Relaxed structures: BaSrO4

Films of BaSrO4 with (100) faces were cut to different thicknesses. Each has the bulk's composition, and bare surfaces. Indices refer to the conventional cell of the ordered crystal (Pmn21). The in-plane lattice was held at the bulk's, and all atoms relaxed.

The (100) surface of BaSrO4 (Pmn21), 5.1 Å film, relaxed in PBEsol (VASP):
12
Lattice="8.1498 0 0 0 5.5038 0 0 0 15.5363" pbc="T T F"
O 4.902 0.757 6.516
O 4.887 4.766 6.513
Ba 7.468 5.497 6.478
O 1.04 1.996 6.578
O 1.024 3.488 6.572
Sr 3.411 2.76 6.687
Sr 4.738 0.008 8.849
O 7.126 0.736 8.965
O 3.263 2.014 9.023
O 3.248 3.509 9.021
O 7.11 4.748 8.959
Ba 0.682 2.745 9.058

The (100) surface of BaSrO4 (Pmn21), 7.6 Å film, relaxed in PBEsol (VASP):
18
Lattice="8.1498 0 0 0 5.5038 0 0 0 18.0726" pbc="T T F"
O 1.058 1.993 6.484
O 1.04 3.487 6.479
Ba 7.467 5.493 6.48
O 4.93 0.761 6.597
O 4.914 4.768 6.593
Sr 3.42 2.763 6.668
Sr 4.721 0.012 9.036
O 7.16 0.723 9.036
O 3.245 2.022 9.036
Ba 0.635 2.74 9.036
O 3.218 3.515 9.036
O 7.128 4.743 9.036
Sr 3.42 2.763 11.405
O 4.93 0.761 11.476
O 4.914 4.768 11.48
O 1.058 1.993 11.589
O 1.04 3.487 11.593
Ba 7.467 5.493 11.592

The (100) surface of BaSrO4 (Pmn21), 10.1 Å film, relaxed in PBEsol (VASP):
24
Lattice="8.1498 0 0 0 5.5038 0 0 0 20.609" pbc="T T F"
Ba 7.437 5.488 6.449
O 1.049 1.987 6.497
O 1.025 3.482 6.492
O 4.897 0.766 6.601
O 4.874 4.776 6.597
Sr 3.407 2.769 6.709
Sr 4.705 0.019 9.024
O 7.141 0.715 8.972
Ba 0.634 2.732 9.022
O 7.1 4.733 8.972
O 3.238 2.031 9.086
O 3.201 3.523 9.087
O 4.949 0.771 11.522
O 4.912 4.783 11.523
O 1.05 1.981 11.637
Sr 3.445 2.771 11.585
O 1.009 3.467 11.637
Ba 7.515 5.484 11.587
Sr 4.743 0.017 13.9
O 3.276 2.024 14.012
O 3.253 3.518 14.008
O 7.125 0.73 14.117
O 7.101 4.739 14.112
Ba 0.713 2.737 14.16
